Crystal record: HoCoAl (Amm2)

The starting structure is Materials Project mp-1224090.

VASP relaxed the atoms and the lattice in PBE, with PBE PAW potentials (Al, Co, Ho_3), a 520 eV cutoff, Gaussian smearing of 0.1 eV and 3×6×6 k-points along the computed cell's own vectors. The spins are collinear and spin–orbit coupling is left out, so no moment has an orbital part. An atom's moment is the part within a sphere round it, so the atoms' moments needn't add up to the cell's. In a test, a search of spin orders like the one below ended with antiparallel spins for three in four known antiferromagnets, and with parallel ones for seven in eight ferromagnets.

Computing times, on virtual CPUs of a shared Intel Xeon server
Method | k-points | Work | Runs | Total CPU time
PBE (VASP) | 3×6×6 | 1 cell of 12 atoms, relaxed | 10 | 11 h
A total includes any relaxation, mostly from another method's geometry, and further runs for band edges, spin states, other properties or references, whose cells and meshes can differ.

The 4f electrons of Ho are frozen in the core, as in Ho³⁺, so no computed moment includes theirs. By Hund's rules the free ion has 10 μB, from spin and orbit together, and a crystal's field can lower that. The PBE formation energy is against the pure elements, each relaxed by the same method, and has no fitted corrections. In a test on known compounds, such values lay typically 0.05 eV per atom from measured enthalpies, and over 0.18 in one case of ten. It doesn't show whether the crystal is stable against other compounds.

The crystal is orthorhombic (Amm2). Its 12-atom cell in extended XYZ format, in Å:
12
Lattice="8.4054 0 0 0 2.6857 4.5916 0 -2.6857 4.5916" pbc="T T T"
Al 1.897 0 9.157
Al 6.508 0 9.157
Al 4.203 1.334 5.385
Al 4.203 -1.334 5.385
Co 4.203 0 7.658
Co 0 -1.248 3.737
Co 0 1.248 3.737
Co 0 0 1.599
Ho 2.506 0 3.07
Ho 1.47 0 6.164
Ho 6.935 0 6.164
Ho 5.9 0 3.07

Spin moments in μB, without the 4f electrons of Ho, in the same order of atoms:
PBE: 0.00 0.00 0.00 0.00 0.07 0.31 0.31 0.43 −0.02 −0.06 −0.06 −0.02

Property | Method and value
Net spin moment of the 12-atom cell, without the 4f electrons of Ho | PBE gives 0.94 μB
Formation energy | PBE gives −0.385 eV/atom
Volume | PBE gives 17.28 Å³ per atom

In PBE the state given has parallel spins, and no gap or one of under 0.1 eV. Its spins started with sizes of 2.5 μB on Co. The crystal was first relaxed from a start with parallel spins, and two other patterns of signs were then tried at that geometry. The first state is the one given. The nearest other had antiparallel spins that cancel, and lay within 1 meV per atom of Co of it, above or below. So small a difference leaves the true order open. The relaxation kept the symmetry of the atoms and their starting spins. Any distortions of under 0.02 Å were then averaged out.